Computed properties of HfCo3P2 (P6/mmm)

This crystal was derived from HfCo3B2 (P6/mmm) by replacing B by P.

How was it computed?
VASP relaxed the cell in PBE, with PBE PAW potentials (P, Co, Hf_pv), a 520 eV cutoff, Gaussian smearing of 0.1 eV. A copy was also relaxed with the machine-learned potential MACE-MPA-0 and r2SCAN (GPAW).

Computing times, on virtual CPUs of a shared server
Method | k-points | One run
PBE (VASP) | 9×9×12 | not given
r2SCAN (GPAW) | 9×9×12 | 2.6 min on 8 CPUs
MACE-MPA-0 | n/a | under 1 s on 1 CPU
One run is the wall time to compute the 6-atom cell from scratch, at fixed geometry with those k-points, plus any analysis of its bands, orbitals and charges, which differs between methods.

The density of states is a broadened average over interpolated bands, and can be 20% or more from the value at the Fermi level itself. The formation energy's elemental references include orthorhombic P. The spins were started parallel, and another order may lie lower.

Where are the atoms?
The crystal is hexagonal (P6/mmm). Its primitive cell in JSON:
{"lattice_angstrom": [[4.979, 0.0, 0.0], [-2.4895, 4.312, 0.0], [0.0, 0.0, 3.4442]], "species": ["P", "P", "Co", "Co", "Co", "Hf"], "fractional": [[0.6667, 0.3333, 0.0], [0.3333, 0.6667, 0.0], [0.5, 0.5, 0.5], [0.5, 0.0, 0.5], [0.0, 0.5, 0.5], [0.0, 0.0, 0.0]]}

What does the calculation predict?
Formation energy (eV/atom): PBE gives −0.693, MACE-MPA-0 gives −0.738
Spin moment per atom (μB): PBE gives 0.15, r2SCAN gives 0.26
Volume per atom (Å³): PBE gives 12.32, MACE-MPA-0 gives 11.84
Bulk modulus (GPa): MACE-MPA-0 gives 230
Density of states at E_F (states/eV per atom): PBE gives 0.85, r2SCAN gives 0.63
Highest phonon at Γ (cm⁻¹): PBE gives 437, MACE-MPA-0 gives 364

It has no band gap in PBE, and the states at the Fermi level are mainly Co d.

What is known of its stability?
At 0 K, PBE finds no imaginary vibration at the zone centre, though MACE-MPA-0 finds a vibration that is very soft or unstable.